Computed properties of CsIrS2 (R-3m)

This crystal was modelled from HIrS2 (R3m) by replacing H by Cs.

How was it computed?
The geometry is from r2SCAN (VASP, 520 eV cutoff) under symmetry constraints. Values from PBEsol (Quantum ESPRESSO) and the machine-learned potential MACE-MPA-0 follow a separate relaxation.

Computing times, on virtual CPUs of a shared Intel Xeon server
Method | k-points | One run
r2SCAN (VASP) | 9×9×9 | not given
r2SCAN (GPAW) | 9×9×9 | 6.4 min on 8 CPUs
PBEsol (Quantum ESPRESSO) | 9×9×9 | not given
TASK (VASP) | 9×9×9 | not given
TPSS (VASP) | 9×9×9 | not given
HSE06 (VASP) | 5×5×5 | not given
HSEsol (VASP) | 5×5×5 | not given
MACE-MPA-0 | n/a | under 1 s on 1 CPU
One run is the wall time to compute the 4-atom cell from scratch, at fixed geometry with those k-points, plus any analysis of its bands, orbitals and charges, which differs between methods.

The cell's proportions changed by 46% as it relaxed. A machine-learned potential finds that this structure, once disturbed, distorts and gains at least 275 meV per atom. The formation energy's elemental references include the S8 molecule. The Fermi velocity is from interpolated bands, which at times puts it 10 to 20% too low. The density of states is a broadened average over interpolated bands, and can be 20% or more from the value at the Fermi level itself.

Where are the atoms?
The crystal is trigonal (R-3m). Its primitive cell in extended XYZ format, in Å:
4
Lattice="1.8613 3.2238 0 -1.8613 3.2238 0 0 -2.1492 8.6328" pbc="T T T"
Cs 0 2.149 4.54
S 0 2.149 7.749
S 0 2.149 1.331
Ir 0 0 0.223

What does the calculation predict?
Method | Formation energy (eV/atom) | Volume per atom (Å³) | Density of states at E_F (states/eV per atom) | Mean Fermi velocity (10⁵ m/s)
r2SCAN | −0.479 | 25.90 | 0.44 | 2.6
PBEsol | −0.421 | 25.15 | 0.53 | 2.8
MACE-MPA-0 | −0.340 | 26.75 | n/a | n/a

It has no band gap in r2SCAN, and the states at the Fermi level are mainly Ir d and S p. With 12×12×12 k-points in place of 9×9×9, r2SCAN gives a density of states at E_F of 0.49 states/eV per atom.

What is known of its stability?
At 0 K, MACE-MPA-0 finds it unstable against strain.